Relaxed structures: Pt4S2Se3Te3

The amount of Cl in Pt4S2Se3Te3 was varied, by putting it in place of one S atom (site 1 of 2) in cells of 36 and 24 atoms. In each cell the atoms and the lattice relaxed.

Cl substituting for S (site 1 of 2) in Pt4S2Se3Te3 (P3m1), 16.7% Cl, relaxed in r2SCAN+D3(BJ) (VASP):
{"group": "P31m", "cell": {"a": 6.613, "c": 20.825}, "sites": [["Cl", "1a", 0, 0, 0.0506], ["Pt", "3c", 0, 0.3331, 0.2447], ["Pt", "3c", 0, 0.3337, 0.5244], ["Pt", "3c", 0, 0.3348, 0.7504], ["Pt", "3c", 0, 0.344, 0.9848], ["S", "1a", 0, 0, 0.5811], ["S", "2b", "1/3", "2/3", 0.0384], ["S", "2b", "1/3", "2/3", 0.5804], ["Se", "1a", 0, 0, 0.8116], ["Se", "2b", "1/3", "2/3", 0.8097], ["Se", "3c", 0, 0.6676, 0.6905], ["Se", "3c", 0, 0.6749, 0.9262], ["Te", "1a", 0, 0, 0.316], ["Te", "2b", "1/3", "2/3", 0.3146], ["Te", "3c", 0, 0.6641, 0.1735], ["Te", "3c", 0, 0.6666, 0.4569]]}

Cl substituting for S (site 1 of 2) in Pt4S2Se3Te3 (P3m1), 16.7% Cl, relaxed in PBE+D3(BJ) (VASP):
{"group": "P31m", "cell": {"a": 6.665, "c": 19.469}, "sites": [["Cl", "1a", 0, 0, 0.0577], ["Pt", "3c", 0, 0.6566, 0.9894], ["Pt", "3c", 0, 0.6651, 0.7506], ["Pt", "3c", 0, 0.6662, 0.52], ["Pt", "3c", 0, 0.6675, 0.245], ["S", "1a", 0, 0, 0.5799], ["S", "2b", "1/3", "2/3", 0.0461], ["S", "2b", "1/3", "2/3", 0.5791], ["Se", "1a", 0, 0, 0.816], ["Se", "2b", "1/3", "2/3", 0.8136], ["Se", "3c", 0, 0.3237, 0.9267], ["Se", "3c", 0, 0.3317, 0.6871], ["Te", "1a", 0, 0, 0.3206], ["Te", "2b", "1/3", "2/3", 0.3193], ["Te", "3c", 0, 0.333, 0.4485], ["Te", "3c", 0, 0.3376, 0.1692]]}

Cl substituting for S (site 1 of 2) in Pt4S2Se3Te3 (P3m1), 25% Cl, relaxed in r2SCAN+D3(BJ) (VASP):
24
Lattice="1.9104 -3.309 0 1.9104 3.309 0 0 0 41.4112" pbc="T T T"
Cl 1.91 -1.103 0.999
Te 1.91 1.103 3.742
Pt 0 0 5.236
Te 1.91 -1.103 6.69
Te 1.91 1.103 9.544
Pt 0 0 10.947
S 1.91 -1.103 12.117
Se 1.91 1.103 14.405
Pt 0 0 15.654
Se 1.91 -1.103 16.898
Se 1.91 1.103 19.323
Pt 0 0 20.56
S 1.91 -1.103 21.677
Te 1.91 1.103 24.064
Pt 0 0 25.526
Te 1.91 -1.103 27
Te 1.91 1.103 30.057
Pt 0 0 31.463
S 1.91 -1.103 32.633
Se 1.91 1.103 34.907
Pt 0 0 36.147
Se 1.91 -1.103 37.402
Se 1.91 1.103 39.766
Pt 0 0 40.883

Cl substituting for S (site 1 of 2) in Pt4S2Se3Te3 (P3m1), 25% Cl, relaxed in PBE+D3(BJ) (VASP):
24
Lattice="1.9229 -3.3305 0 1.9229 3.3305 0 0 0 39.1696" pbc="T T T"
Cl 1.923 -1.11 1.024
Te 1.923 1.11 3.508
Pt 0 0 4.997
Te 1.923 -1.11 6.446
Te 1.923 1.11 8.947
Pt 0 0 10.344
S 1.923 -1.11 11.499
Se 1.923 1.11 13.59
Pt 0 0 14.832
Se 1.923 -1.11 16.069
Se 1.923 1.11 18.274
Pt 0 0 19.507
S 1.923 -1.11 20.611
Te 1.923 1.11 22.773
Pt 0 0 24.245
Te 1.923 -1.11 25.704
Te 1.923 1.11 28.229
Pt 0 0 29.621
S 1.923 -1.11 30.779
Se 1.923 1.11 32.877
Pt 0 0 34.109
Se 1.923 -1.11 35.357
Se 1.923 1.11 37.575
Pt 0 0 38.703
